Crystal record: HfZrPt6B (P4mm)

This crystal was built from HfZrIr6B (P4mm; itself made from Hf2Ir6B by substitution) by replacing Ir by Pt.

We optimised the atoms and lattice with plane-wave PBE in VASP, keeping the symmetry. For comparison we relaxed it with the machine-learned potential SevenNet-0.

Computing times, on virtual CPUs of a shared server
Method | k-points | One run
PBE (VASP) | 8×8×4 | not given
r2SCAN (Quantum ESPRESSO) | 8×8×4 | 19 min on 8 CPUs
SevenNet-0 | n/a | under 1 s on 1 CPU
One run is the wall time to compute the 9-atom cell from scratch, at fixed geometry with those k-points, plus any analysis of its bands, orbitals and charges, which differs between methods.

The density of states is a broadened average over interpolated bands, and can be 20% or more from the value at the Fermi level itself.

The crystal is tetragonal (P4mm). Its primitive cell in POSCAR format:
HfZrPt6B
1.0
3.9362 0 0
0 3.9362 0
0 0 9.1895
B Zr Hf Pt
1 1 1 6
Direct
0.5 0.5 0.9268
0 0 0.7581
0 0 0.2697
0 0.5 0.039
0 0.5 0.495
0.5 0.5 0.7027
0.5 0.5 0.2747
0.5 0 0.039
0.5 0 0.495

Formation energy (eV/atom): PBE gives −0.873, SevenNet-0 gives −0.914
Volume per atom (Å³): PBE gives 15.82, SevenNet-0 gives 15.78
Density of states at E_F (states/eV per atom): PBE gives 0.30

It has no band gap in PBE, and the states at the Fermi level are mainly Pt d and Pt p.

At 0 K, SevenNet-0 finds a vibration that is very soft or unstable.